Relaxed structures: WMo2S2Se4

Biaxial strain was applied to WMo2S2Se4 in the (001) plane. Positive strain is tensile. Indices refer to the conventional cell of the ordered crystal (Cm). The atoms and the rest of the lattice relaxed, so that the only stress is the imposed one.

WMo2S2Se4 (Cm), relaxed in HSE06+D3 (VASP):
{"group": "Cm", "cell": {"a": 15.95, "b": 3.226, "c": 7.462, "beta": 114.44}, "sites": [["Mo", "2a", 0.1091, 0, 0.2179], ["Mo", "2a", 0.2771, 0.5, 0.5541], ["S", "2a", 0.0034, 0.5, 0.2431], ["S", "2a", 0.1086, 0.5, 0.9801], ["Se", "2a", 0.1638, 0, 0.5845], ["Se", "2a", 0.2777, 0, 0.2988], ["Se", "2a", 0.3332, 0.5, 0.9229], ["Se", "2a", 0.447, 0.5, 0.636], ["W", "2a", 0.4476, 0, 0.8943]]}

WMo2S2Se4 (Cm), relaxed in rev-vdW-DF2 (Quantum ESPRESSO):
{"group": "Cm", "cell": {"a": 15.94, "b": 3.263, "c": 7.44, "beta": 113.48}, "sites": [["Mo", "2a", 0.109, 0, 0.2178], ["Mo", "2a", 0.2771, 0.5, 0.5543], ["S", "2a", 0.0023, 0.5, 0.2458], ["S", "2a", 0.1097, 0.5, 0.9773], ["Se", "2a", 0.1626, 0, 0.5878], ["Se", "2a", 0.2788, 0, 0.296], ["Se", "2a", 0.3322, 0.5, 0.9257], ["Se", "2a", 0.448, 0.5, 0.6328], ["W", "2a", 0.4477, 0, 0.8941]]}

WMo2S2Se4 (Cm), -1.2% biaxial strain in the (001) plane, relaxed in HSE06+D3 (VASP):
{"group": "Cm", "cell": {"a": 15.75, "b": 3.187, "c": 7.492, "beta": 113.88}, "sites": [["Mo", "2a", 0.1092, 0, 0.2182], ["Mo", "2a", 0.2773, 0.5, 0.5544], ["S", "2a", 0.0011, 0.5, 0.2409], ["S", "2a", 0.1107, 0.5, 0.982], ["Se", "2a", 0.1614, 0, 0.582], ["Se", "2a", 0.2801, 0, 0.3009], ["Se", "2a", 0.3306, 0.5, 0.9203], ["Se", "2a", 0.4492, 0.5, 0.6382], ["W", "2a", 0.4477, 0, 0.8948]]}

WMo2S2Se4 (Cm), -1.2% biaxial strain in the (001) plane, relaxed in rev-vdW-DF2 (Quantum ESPRESSO):
{"group": "Cm", "cell": {"a": 15.748, "b": 3.224, "c": 7.481, "beta": 112.97}, "sites": [["Mo", "2a", 0.1092, 0, 0.2182], ["Mo", "2a", 0.2773, 0.5, 0.5546], ["S", "2a", 0, 0.5, 0.2433], ["S", "2a", 0.1117, 0.5, 0.9795], ["Se", "2a", 0.1603, 0, 0.585], ["Se", "2a", 0.2811, 0, 0.2984], ["Se", "2a", 0.3296, 0.5, 0.9228], ["Se", "2a", 0.4502, 0.5, 0.6353], ["W", "2a", 0.4478, 0, 0.8946]]}

WMo2S2Se4 (Cm), -1.2% biaxial strain in the (001) plane, relaxed in r2SCAN+D3(BJ) (VASP):
{"group": "Cm", "cell": {"a": 15.717, "b": 3.223, "c": 7.464, "beta": 112.81}, "sites": [["Mo", "2a", 0.109, 0, 0.2179], ["Mo", "2a", 0.2773, 0.5, 0.5546], ["S", "2a", 0.0002, 0.5, 0.2423], ["S", "2a", 0.1112, 0.5, 0.9799], ["Se", "2a", 0.1607, 0, 0.5838], ["Se", "2a", 0.2806, 0, 0.2992], ["Se", "2a", 0.3303, 0.5, 0.922], ["Se", "2a", 0.4499, 0.5, 0.6369], ["W", "2a", 0.448, 0, 0.895]]}

WMo2S2Se4 (Cm), -2.4% biaxial strain in the (001) plane, relaxed in HSE06+D3 (VASP):
{"group": "Cm", "cell": {"a": 15.558, "b": 3.148, "c": 7.524, "beta": 113.38}, "sites": [["Mo", "2a", 0.1094, 0, 0.2185], ["Mo", "2a", 0.2776, 0.5, 0.5547], ["S", "2a", 0.1127, 0.5, 0.9838], ["S", "2a", 0.4989, 0, 0.2388], ["Se", "2a", 0.1592, 0, 0.5796], ["Se", "2a", 0.2823, 0, 0.3029], ["Se", "2a", 0.3281, 0.5, 0.9177], ["Se", "2a", 0.4513, 0.5, 0.6404], ["W", "2a", 0.4479, 0, 0.8952]]}

WMo2S2Se4 (Cm), -2.4% biaxial strain in the (001) plane, relaxed in rev-vdW-DF2 (Quantum ESPRESSO):
{"group": "Cm", "cell": {"a": 15.556, "b": 3.185, "c": 7.516, "beta": 112.47}, "sites": [["Mo", "2a", 0.1094, 0, 0.2186], ["Mo", "2a", 0.2776, 0.5, 0.555], ["S", "2a", 0.1137, 0.5, 0.9813], ["S", "2a", 0.4978, 0, 0.2412], ["Se", "2a", 0.1582, 0, 0.5825], ["Se", "2a", 0.2834, 0, 0.3003], ["Se", "2a", 0.3271, 0.5, 0.9202], ["Se", "2a", 0.4522, 0.5, 0.6374], ["W", "2a", 0.448, 0, 0.8952]]}

WMo2S2Se4 (Cm), -2.4% biaxial strain in the (001) plane, relaxed in r2SCAN+D3(BJ) (VASP):
{"group": "Cm", "cell": {"a": 15.526, "b": 3.184, "c": 7.499, "beta": 112.3}, "sites": [["Mo", "2a", 0.1092, 0, 0.2182], ["Mo", "2a", 0.2776, 0.5, 0.5549], ["S", "2a", 0.1132, 0.5, 0.9818], ["S", "2a", 0.4981, 0, 0.2402], ["Se", "2a", 0.1586, 0, 0.5814], ["Se", "2a", 0.2828, 0, 0.3012], ["Se", "2a", 0.3278, 0.5, 0.9195], ["Se", "2a", 0.4519, 0.5, 0.6391], ["W", "2a", 0.4481, 0, 0.8955]]}

WMo2S2Se4 (Cm), -3.6% biaxial strain in the (001) plane, relaxed in HSE06+D3 (VASP):
{"group": "Cm", "cell": {"a": 15.366, "b": 3.11, "c": 7.546, "beta": 112.85}, "sites": [["Mo", "2a", 0.1096, 0, 0.2189], ["Mo", "2a", 0.2778, 0.5, 0.555], ["S", "2a", 0.1146, 0.5, 0.9852], ["S", "2a", 0.4968, 0, 0.2371], ["Se", "2a", 0.1572, 0, 0.5777], ["Se", "2a", 0.2845, 0, 0.3043], ["Se", "2a", 0.3257, 0.5, 0.9157], ["Se", "2a", 0.4532, 0.5, 0.6421], ["W", "2a", 0.448, 0, 0.8957]]}

WMo2S2Se4 (Cm), -3.6% biaxial strain in the (001) plane, relaxed in rev-vdW-DF2 (Quantum ESPRESSO):
{"group": "Cm", "cell": {"a": 15.365, "b": 3.146, "c": 7.547, "beta": 111.96}, "sites": [["Mo", "2a", 0.2221, 0, 0.4448], ["Mo", "2a", 0.3904, 0.5, 0.7811], ["S", "2a", 0.0043, 0.5, 0.7606], ["S", "2a", 0.3844, 0, 0.0171], ["Se", "2a", 0.0459, 0, 0.3606], ["Se", "2a", 0.1754, 0, 0.0821], ["Se", "2a", 0.2145, 0.5, 0.6981], ["Se", "2a", 0.3438, 0.5, 0.4197], ["W", "2a", 0.0519, 0.5, 0.1043]]}

WMo2S2Se4 (Cm), -3.6% biaxial strain in the (001) plane, relaxed in r2SCAN+D3(BJ) (VASP):
{"group": "Cm", "cell": {"a": 15.335, "b": 3.145, "c": 7.531, "beta": 111.8}, "sites": [["Mo", "2a", 0.1094, 0, 0.2185], ["Mo", "2a", 0.2779, 0.5, 0.5552], ["S", "2a", 0.1151, 0.5, 0.9834], ["S", "2a", 0.496, 0, 0.2383], ["Se", "2a", 0.1566, 0, 0.5791], ["Se", "2a", 0.285, 0, 0.3029], ["Se", "2a", 0.3254, 0.5, 0.9172], ["Se", "2a", 0.4538, 0.5, 0.641], ["W", "2a", 0.4482, 0, 0.896]]}

WMo2S2Se4 (Cm), -3.6% biaxial strain in the (001) plane, other dimensions held, relaxed in HSE06+D3 (VASP):
{"group": "Cm", "cell": {"a": 15.367, "b": 3.11, "c": 7.414, "beta": 113.65}, "sites": [["Mo", "2a", 0.1097, 0, 0.219], ["Mo", "2a", 0.2776, 0.5, 0.5548], ["S", "2a", 0.1136, 0.5, 0.9809], ["S", "2a", 0.4981, 0, 0.242], ["Se", "2a", 0.1584, 0, 0.5836], ["Se", "2a", 0.2834, 0, 0.2997], ["Se", "2a", 0.3269, 0.5, 0.9211], ["Se", "2a", 0.4521, 0.5, 0.6362], ["W", "2a", 0.4475, 0, 0.8943]]}

WMo2S2Se4 (Cm), -3.6% biaxial strain in the (001) plane, other dimensions held, relaxed in rev-vdW-DF2 (Quantum ESPRESSO):
{"group": "Cm", "cell": {"a": 15.365, "b": 3.146, "c": 7.398, "beta": 112.72}, "sites": [["Mo", "2a", 0.2224, 0, 0.445], ["Mo", "2a", 0.3904, 0.5, 0.7809], ["S", "2a", 0.0029, 0.5, 0.7553], ["S", "2a", 0.3854, 0, 0.022], ["Se", "2a", 0.0471, 0, 0.3671], ["Se", "2a", 0.174, 0, 0.0761], ["Se", "2a", 0.2156, 0.5, 0.7031], ["Se", "2a", 0.3426, 0.5, 0.4131], ["W", "2a", 0.0524, 0.5, 0.1058]]}

WMo2S2Se4 (Cm), -3.6% biaxial strain in the (001) plane, other dimensions held, relaxed in r2SCAN+D3(BJ) (VASP):
{"group": "Cm", "cell": {"a": 15.335, "b": 3.145, "c": 7.381, "beta": 112.57}, "sites": [["Mo", "2a", 0.1095, 0, 0.2188], ["Mo", "2a", 0.2776, 0.5, 0.555], ["S", "2a", 0.114, 0.5, 0.9786], ["S", "2a", 0.4974, 0, 0.2436], ["Se", "2a", 0.1579, 0, 0.5857], ["Se", "2a", 0.2839, 0, 0.2979], ["Se", "2a", 0.3268, 0.5, 0.923], ["Se", "2a", 0.4525, 0.5, 0.6345], ["W", "2a", 0.4477, 0, 0.8945]]}
